Crystal record: Lu2CoIn3 (P63/mmc)

The starting structure is that of Lu2CoAl3 (P6_3/mmc), with Al replaced by In.

We optimised the atoms and lattice with plane-wave PBEsol in VASP, keeping the symmetry. For comparison we relaxed it with the machine-learned potential MACE-MPA-0.

Computing times, on virtual CPUs of a shared server
Method | k-points | One run
PBEsol (VASP) | 6×6×4 | 9.2 min on 16 CPUs
MACE-MPA-0 | n/a | under 1 s on 1 CPU
One run is the wall time to compute the 12-atom cell from scratch, at fixed geometry with those k-points, plus any analysis of its bands, orbitals and charges, which differs between methods.

A machine-learned potential finds that this structure, once disturbed, distorts and gains at least 7 meV per atom. The density of states is a broadened average over interpolated bands, and can be 20% or more from the value at the Fermi level itself. The spins were started parallel, and another order may lie lower. The k-mesh alone can make changes of about 3% in the density of states, so its trend here is hardly resolved.

The crystal is hexagonal (P63/mmc). Its primitive cell in fractional coordinates:
a, b, c = 5.748, 5.748, 8.648 Å; α, β, γ = 90°, 90°, 120°
Co 0 0 0
Co 0 0 0.5
In 0.8351 0.6703 0.25
In 0.1649 0.8351 0.75
In 0.6703 0.8351 0.75
In 0.3297 0.1649 0.25
In 0.8351 0.1649 0.25
In 0.1649 0.3297 0.75
Lu 0.6667 0.3333 0.9448
Lu 0.3333 0.6667 0.4448
Lu 0.3333 0.6667 0.0552
Lu 0.6667 0.3333 0.5552

At 0 K, MACE-MPA-0 finds it unstable, with imaginary vibration at the zone centre (down to 41i cm⁻¹).

Formation energy (eV/atom): PBEsol gives −0.279, MACE-MPA-0 gives −0.230
Spin moment per atom (μB): PBEsol gives 0.02
Volume per atom (Å³): PBEsol gives 20.62, MACE-MPA-0 gives 21.57
Bulk modulus (GPa): MACE-MPA-0 gives 77
Density of states within 0.4 eV of E_F (states/eV per atom): PBEsol gives 0.69

It has no band gap in PBEsol, and the states at the Fermi level are mainly Co d and Lu d.